Tetragonal Al4ZnGa from first principles

Al4ZnGa was derived from Mg4ZnGa (P4/mmm) by replacing Mg by Al.

Our DFT code relaxed the cell in r2SCAN, with our DFT code's soft PAW datasets, plane waves to 500 eV, Gaussian smearing of 0.1 eV. A copy was also relaxed with the hybrid HSE06 (our DFT code).

Computing times, on virtual CPUs of a shared AMD EPYC server
Method | k-points | One run
r2SCAN (our DFT code) | 11×11×3 | 18 s on 1 CPU
r2SCAN (our DFT code, second run) | 11×11×3 | 13 s on 1 CPU
TM (VASP) | 11×11×3 | not given
HSE06 (our DFT code) | 9×9×3 | 24 s on 2 CPUs
HSE12+SOC (our DFT code) | 9×9×3 | 71 s on 6 CPUs
One run is the wall time to compute the 6-atom cell from scratch, at fixed geometry with those k-points, plus any analysis of its bands, orbitals and charges, which differs between methods.

The plasma energy is the unscreened one, from the bands' slopes on the Fermi surface, which was sampled on a fine grid of its own, and not on the k-mesh. It is not the plasmon's energy, which is shifted by transitions between bands. Among metals that have been measured, Drude fits to optical data mostly come within 10% of such values for simple and noble metals. They are up to about 40% lower for transition metals and their compounds, and lower still for strongly correlated ones. The mean over directions is a root mean square. The product ρλ of resistivity and mean free path follows from the Fermi surface alone, which was sampled on a fine grid of its own, and not on the k-mesh. It assumes one mean free path λ for all electrons, and gives neither ρ nor λ by itself. The smaller it is, the less resistivity a thin film's or wire's surfaces add. As a guide to real films it is rough: among metals that have been measured, fits to resistivity against thickness match it for some, and are larger for most, at times tenfold. The mean over directions is a harmonic one. HSE06 tends to make a metal's bands too wide and its moments too large, so a GGA is often nearer to measurement.

The crystal is tetragonal, P4/mmm (No. 123), with a = 2.834 Å, c = 11.830 Å. Its sites are Al 2g (0, 0, 0.3292), 2h (1/2, 1/2, 0.1613); Zn 1a (0, 0, 0); Ga 1d (1/2, 1/2, 1/2).

Method | Formation energy (eV/atom) | Volume per atom (Å³) | Drude plasma energy (mean over directions), in eV | Resistivity times mean free path, ρλ (mean over directions), in 10⁻¹⁶ Ω m²
r2SCAN | 0.038 | 15.83 | 10.81 | 6.55
HSE06 | 0.046 | 16.31 | n/a | n/a

It has no band gap in r2SCAN. It has none in HSE06 or HSE12+SOC either.

At 0 K, PBEsol in our DFT code finds no imaginary vibration in a supercell of 192 atoms, though the machine-learned potential SevenNet-0 finds it unstable, with imaginary vibration at the zone centre (down to 31i cm⁻¹). In r2SCAN it is unstable against its elements.